Relaxed structures: C

Films of C with (001) faces were cut to different thicknesses. Hydrogen caps every broken bond. The in-plane lattice was held at the bulk's, and all atoms relaxed.

The (001) surface of C (Ia-3), 4.5 Å film, hydrogen-capped, relaxed in PBEsol (GPAW):
24
Lattice="4.4453 0 0 0 4.4453 0 0 0 17.9805" pbc="T T F"
H 1.242 0.506 6.472
H 3.204 1.716 6.472
H 0.981 2.729 6.472
H 3.464 3.939 6.472
C 1.593 0.675 7.51
C 2.853 1.548 7.51
C 0.63 2.898 7.51
C 3.815 3.77 7.51
C 3.776 0.71 8.281
C 0.67 1.512 8.281
C 2.892 2.933 8.281
C 1.553 3.735 8.281
C 2.892 0.71 9.7
C 1.553 1.512 9.7
C 3.776 2.933 9.7
C 0.67 3.735 9.7
C 0.63 0.675 10.471
C 3.815 1.548 10.471
C 1.593 2.898 10.471
C 2.853 3.77 10.471
H 0.981 0.506 11.509
H 3.464 1.716 11.509
H 1.242 2.729 11.509
H 3.204 3.939 11.509

The (001) surface of C (Ia-3), 6.7 Å film, hydrogen-capped, relaxed in PBEsol (GPAW):
32
Lattice="4.4453 0 0 0 4.4453 0 0 0 20.2057" pbc="T T F"
H 1.239 0.51 6.472
H 3.207 1.713 6.472
H 0.984 2.732 6.472
H 3.461 3.936 6.472
C 1.592 0.677 7.509
C 2.853 1.545 7.509
C 0.63 2.9 7.509
C 3.815 3.768 7.509
C 3.778 0.707 8.282
C 0.668 1.516 8.282
C 2.89 2.93 8.282
C 1.555 3.738 8.282
C 2.917 0.693 9.684
C 1.528 1.529 9.684
C 3.751 2.916 9.684
C 0.694 3.752 9.684
C 0.694 0.693 10.522
C 3.751 1.529 10.522
C 1.528 2.916 10.522
C 2.917 3.752 10.522
C 1.555 0.707 11.924
C 2.89 1.516 11.924
C 0.668 2.93 11.924
C 3.778 3.738 11.924
C 3.815 0.677 12.697
C 0.63 1.545 12.697
C 2.853 2.9 12.697
C 1.592 3.768 12.697
H 3.461 0.51 13.734
H 0.984 1.713 13.734
H 3.207 2.732 13.734
H 1.239 3.936 13.734

The (001) surface of C (Ia-3), 8.9 Å film, hydrogen-capped, relaxed in PBEsol (GPAW):
40
Lattice="4.4453 0 0 0 4.4453 0 0 0 22.4309" pbc="T T F"
H 1.239 0.509 6.471
H 3.207 1.713 6.471
H 0.984 2.732 6.471
H 3.461 3.936 6.471
C 1.592 0.677 7.508
C 2.853 1.546 7.508
C 0.63 2.9 7.508
C 3.815 3.768 7.508
C 3.777 0.707 8.281
C 0.668 1.515 8.281
C 2.891 2.93 8.281
C 1.555 3.738 8.281
C 2.917 0.695 9.683
C 1.528 1.527 9.683
C 3.751 2.918 9.683
C 0.694 3.75 9.683
C 0.692 0.69 10.522
C 3.753 1.533 10.522
C 1.531 2.912 10.522
C 2.915 3.756 10.522
C 1.531 0.69 11.909
C 2.915 1.533 11.909
C 0.692 2.912 11.909
C 3.753 3.756 11.909
C 3.751 0.695 12.748
C 0.694 1.527 12.748
C 2.917 2.918 12.748
C 1.528 3.75 12.748
C 2.891 0.707 14.15
C 1.555 1.515 14.15
C 3.777 2.93 14.15
C 0.668 3.738 14.15
C 0.63 0.677 14.923
C 3.815 1.546 14.923
C 1.592 2.9 14.923
C 2.853 3.768 14.923
H 0.984 0.509 15.96
H 3.461 1.713 15.96
H 1.239 2.732 15.96
H 3.207 3.936 15.96
